Relaxed structures: HfCl4

In HfCl4, a fraction x of the Hf atoms was replaced by Ti. Every composition used one cell of 10 atoms with 2 of these sites, and the atoms and the lattice relaxed.

HfCl4 (P2/c), relaxed in PBE+D3(BJ):
{"group": "P2/c", "cell": {"a": 6.34, "b": 7.43, "c": 6.197, "beta": 108.52}, "sites": [["Cl", "4g", 0.2455, 0.1376, 0.0205], ["Cl", "4g", 0.2729, 0.3922, 0.5046], ["Hf", "2f", 0.5, 0.3367, 0.25]]}

HfTiCl8 (P2), relaxed in PBE+D3(BJ):
{"group": "P2", "cell": {"a": 6.061, "b": 7.343, "c": 6.23, "beta": 107.84}, "sites": [["Cl", "2e", 0.2275, 0.8649, 0.7596], ["Cl", "2e", 0.2514, 0.3879, 0.7242], ["Cl", "2e", 0.2613, 0.6025, 0.2719], ["Cl", "2e", 0.279, 0.1461, 0.2589], ["Hf", "1b", 0, 0.6612, 0.5], ["Ti", "1d", 0.5, 0.336, 0.5]]}

TiCl4 (P2/c), relaxed in PBE+D3(BJ):
{"group": "P2/c", "cell": {"a": 6.136, "b": 7.258, "c": 5.921, "beta": 107.7}, "sites": [["Cl", "4g", 0.2533, 0.1445, 0.0267], ["Cl", "4g", 0.2751, 0.3933, 0.5026], ["Ti", "2f", 0.5, 0.3377, 0.25]]}
